Relaxed structures: SnSi3O8

In SnSi3O8, every Si atom was replaced by C or Ge. Each began in the structure of SnSi3O8, and the atoms and the lattice relaxed within its symmetry.

SnSi3O8 (P3m1), unstable to distortion according to a learned potential, relaxed in PBE (VASP):
{"group": "P3m1", "cell": {"a": 5.464, "c": 9.196}, "sites": [["O", "1b", "1/3", "2/3", 0.2823], ["O", "1c", "2/3", "1/3", 0.7402], ["O", "3d", 0.5003, 0.0006, 0.5106], ["O", "3d", 0.509, 0.018, 0.977], ["Si", "1b", "1/3", "2/3", 0.4592], ["Si", "1c", "2/3", "1/3", 0.5651], ["Si", "1c", "2/3", "1/3", 0.9164], ["Sn", "1b", "1/3", "2/3", 0.0742]]}

SnC3O8 (P3m1), unstable to distortion according to a learned potential, relaxed in r2SCAN (VASP):
{"group": "P3m1", "cell": {"a": 4.68, "c": 10.548}, "sites": [["C", "1b", "1/3", "2/3", 0.525], ["C", "1c", "2/3", "1/3", 0.5846], ["C", "1c", "2/3", "1/3", 0.9568], ["O", "1b", "1/3", "2/3", 0.2558], ["O", "1c", "2/3", "1/3", 0.6967], ["O", "3d", 0.0111, 0.5056, 0.5122], ["O", "3d", 0.5109, 0.0219, 0.954], ["Sn", "1b", "1/3", "2/3", 0.0825]]}

SnGe3O8 (P3m1), unstable to distortion according to a learned potential, relaxed in PBE (VASP):
{"group": "P3m1", "cell": {"a": 5.79, "c": 9.573}, "sites": [["Ge", "1b", "1/3", "2/3", 0.4518], ["Ge", "1c", "2/3", "1/3", 0.5632], ["Ge", "1c", "2/3", "1/3", 0.9251], ["O", "1b", "1/3", "2/3", 0.27], ["O", "1c", "2/3", "1/3", 0.7436], ["O", "3d", 0.5005, 0.0009, 0.5056], ["O", "3d", 0.5059, 0.0117, 0.9866], ["Sn", "1b", "1/3", "2/3", 0.0695]]}

SnGe3O8 (P3m1), held on the lattice of SnSi3O8, relaxed in PBE (VASP):
{"group": "P3m1", "cell": {"a": 5.464, "c": 9.196}, "sites": [["Ge", "1b", "1/3", "2/3", 0.4628], ["Ge", "1c", "2/3", "1/3", 0.572], ["Ge", "1c", "2/3", "1/3", 0.932], ["O", "1b", "1/3", "2/3", 0.2798], ["O", "1c", "2/3", "1/3", 0.7496], ["O", "3d", 0.0062, 0.5031, 0.974], ["O", "3d", 0.5048, 0.0097, 0.4995], ["Sn", "1b", "1/3", "2/3", 0.0832]]}
